Relaxed structures: InGa4N5

One point defect at a time was put into InGa4N5: In-on-Ga antisite (site 3 of 4); Ga vacancy (site 4 of 4). The perfect cell has 30 atoms. Its lattice was held, and the atoms relaxed.

InGa4N5 (R3m), relaxed in PBE (VASP):
{"group": "R3m", "cell": {"a": 3.284, "c": 40.468}, "sites": [["Ga", "3a", 0, 0, 0.2032], ["Ga", "3a", 0, 0, 0.3964], ["Ga", "3a", 0, 0, 0.6009], ["Ga", "3a", 0, 0, 0.9987], ["In", "3a", 0, 0, 0.7997], ["N", "3a", 0, 0, 0.1553], ["N", "3a", 0, 0, 0.3478], ["N", "3a", 0, 0, 0.5523], ["N", "3a", 0, 0, 0.7455], ["N", "3a", 0, 0, 0.9501]]}

A neutral In-on-Ga antisite (site 3 of 4) in InGa4N5 (R3m), 30-atom cell, relaxed in PBE (VASP):
30
Lattice="0 5.6888 0 4.9266 2.8444 0 -1.6422 -0.9481 -13.4895" pbc="T T T"
Ga -0.004 1.899 -13.449
Ga 1.647 4.743 -13.445
Ga 3.285 7.58 -13.449
N -0.012 1.904 -11.495
N 1.655 4.748 -11.491
N 3.285 7.571 -11.495
Ga 1.624 0.959 -10.866
Ga 0.018 3.803 -10.866
Ga 3.285 3.771 -10.866
N 1.528 1.014 -8.921
N 3.285 3.66 -8.921
N 0.114 3.858 -8.921
Ga 0 0 -8.242
Ga 1.642 2.844 -8.242
In 3.284 5.689 -8.211
N 0 -0.001 -6.296
N 1.641 2.844 -6.296
N 3.284 5.689 -6.099
In 0.033 1.876 -5.342
In 3.283 1.935 -5.342
In 1.609 4.721 -5.341
N 0.009 1.89 -3.162
N 3.284 1.907 -3.162
N 1.635 4.736 -3.162
Ga -0.003 3.791 -2.545
Ga 3.285 3.796 -2.539
Ga 1.646 6.635 -2.539
N -0.002 3.791 -0.592
N 3.285 3.795 -0.581
N 1.645 6.636 -0.581

A neutral Ga vacancy (site 4 of 4) in InGa4N5 (R3m), 30-atom cell, spin-polarized, relaxed in PBE (VASP):
29
Lattice="0 5.6888 0 4.9266 2.8444 0 -1.6422 -0.9481 -13.4895" pbc="T T T"
Ga -0.007 1.892 -13.446
Ga 3.285 1.904 -13.447
Ga 1.649 4.737 -13.447
N 0.227 2.027 -11.546
N 1.414 4.873 -11.546
N 3.285 7.321 -11.546
Ga 1.642 0.948 -10.794
Ga 0 3.792 -10.794
N 1.642 0.949 -8.846
N 0 3.792 -8.846
N 3.285 3.793 -8.638
Ga 1.629 2.837 -8.225
Ga 0.014 5.68 -8.225
Ga 3.284 5.705 -8.225
N 1.637 2.841 -6.276
N 0.007 5.683 -6.275
N 3.283 5.698 -6.275
In -0.007 1.892 -5.385
In 3.284 1.904 -5.377
In 1.649 4.737 -5.377
N -0.001 1.896 -3.202
N 3.284 1.897 -3.192
N 1.643 4.74 -3.192
Ga 1.64 0.95 -2.564
Ga 0 3.79 -2.564
Ga 3.287 3.794 -2.561
N 1.632 0.954 -0.606
N 0 3.781 -0.606
N 3.294 3.798 -0.604
